Relaxed structures: NbWMo2Ge8

A uniaxial stress strained NbWMo2Ge8 along [100]. Positive strain is tensile. Indices refer to the conventional cell of the ordered crystal (Pmmm). On the tetragonal axes of the simpler crystal in which Nb and W aren't told apart, [100] is of the type <100>. The atoms and the rest of the lattice relaxed, so that the only stress is the imposed one.

NbWMo2Ge8 (Pmmm), -1% uniaxial strain along [100], relaxed in PBEsol (GPAW):
{"group": "Pmmm", "cell": {"a": 3.278, "b": 6.663, "c": 8.272}, "sites": [["Ge", "2s", 0.5, 0, 0.1616], ["Ge", "2t", 0.5, 0.5, 0.1603], ["Ge", "4u", 0, 0.2471, 0.3356], ["Mo", "2m", 0, 0.2481, 0], ["Nb", "1h", 0.5, 0.5, 0.5], ["W", "1d", 0.5, 0, 0.5]]}

NbWMo2Ge8 (Pmmm), +1% uniaxial strain along [100], relaxed in PBEsol (GPAW):
{"group": "Pmmm", "cell": {"a": 3.344, "b": 6.608, "c": 8.247}, "sites": [["Ge", "2s", 0.5, 0, 0.1616], ["Ge", "2t", 0.5, 0.5, 0.1604], ["Ge", "4u", 0, 0.2474, 0.3357], ["Mo", "2m", 0, 0.2481, 0], ["Nb", "1h", 0.5, 0.5, 0.5], ["W", "1d", 0.5, 0, 0.5]]}

NbWMo2Ge8 (Pmmm), +2% uniaxial strain along [100], relaxed in PBEsol (GPAW):
{"group": "Pmmm", "cell": {"a": 3.377, "b": 6.582, "c": 8.237}, "sites": [["Ge", "2s", 0.5, 0, 0.1616], ["Ge", "2t", 0.5, 0.5, 0.1604], ["Ge", "4u", 0, 0.2475, 0.3357], ["Mo", "2m", 0, 0.2482, 0], ["Nb", "1h", 0.5, 0.5, 0.5], ["W", "1d", 0.5, 0, 0.5]]}

NbWMo2Ge8 (Pmmm), +2% uniaxial strain along [100], other dimensions held, relaxed in PBEsol (GPAW):
{"group": "Pmmm", "cell": {"a": 3.377, "b": 6.635, "c": 8.259}, "sites": [["Ge", "2s", 0.5, 0, 0.1615], ["Ge", "2t", 0.5, 0.5, 0.1602], ["Ge", "4u", 0, 0.2473, 0.3359], ["Mo", "2m", 0, 0.248, 0], ["Nb", "1h", 0.5, 0.5, 0.5], ["W", "1d", 0.5, 0, 0.5]]}
